Computed properties of Ca2Au3Ag (Fmmm)

This crystal was modelled from Sr2Au3Ag (Fmmm) by replacing Sr by Ca.

Structure relaxed by r2SCAN in the program VASP. Relaxed separately: PBEsol (VASP) and the machine-learned potential PET-OMat-S.

Computing times, on virtual CPUs of a shared Intel Xeon server
Method | k-points | One run
r2SCAN (VASP) | 5×5×5 | not given
r2SCAN (GPAW) | 5×5×5 | 45 min on 8 CPUs
PBEsol (VASP) | 5×5×5 | not given
PET-OMat-S | n/a | under 1 s on 1 CPU
One run is the wall time to compute the 12-atom cell from scratch, at fixed geometry with those k-points, plus any analysis of its bands, orbitals and charges, which differs between methods.

A machine-learned potential finds that this structure, once disturbed, distorts and gains at least 17 meV per atom. The density of states is a broadened average over interpolated bands, and can be 20% or more from the value at the Fermi level itself.

The crystal is orthorhombic (Fmmm). Its primitive cell in fractional coordinates:
a, b, c = 9.367, 8.86, 5.921 Å; α, β, γ = 75.75°, 66.47°, 37.78°
Ca 0.25 0.25 0.25
Ca 0.75 0.75 0.75
Ca 0.7513 0.2487 0.2487
Ca 0.2487 0.7513 0.7513
Ag 0.3334 0.3334 0.6666
Ag 0.6666 0.6666 0.3334
Au 0.1674 0.1674 0.8326
Au 0.8326 0.8326 0.1674
Au 0.6635 0.168 0.832
Au 0.3365 0.832 0.168
Au 0.168 0.6635 0.3365
Au 0.832 0.3365 0.6635

Formation energy (eV/atom): r2SCAN gives −0.652, PBEsol gives −0.572, PET-OMat-S gives −0.624
Volume per atom (Å³): r2SCAN gives 22.83, PBEsol gives 21.97, PET-OMat-S gives 23.34
Density of states within 0.4 eV of E_F (states/eV per atom): r2SCAN gives 0.33, PBEsol gives 0.35

It has no band gap in r2SCAN.

At 0 K, PET-OMat-S finds it unstable, with imaginary vibration at the zone centre (down to 39i cm⁻¹).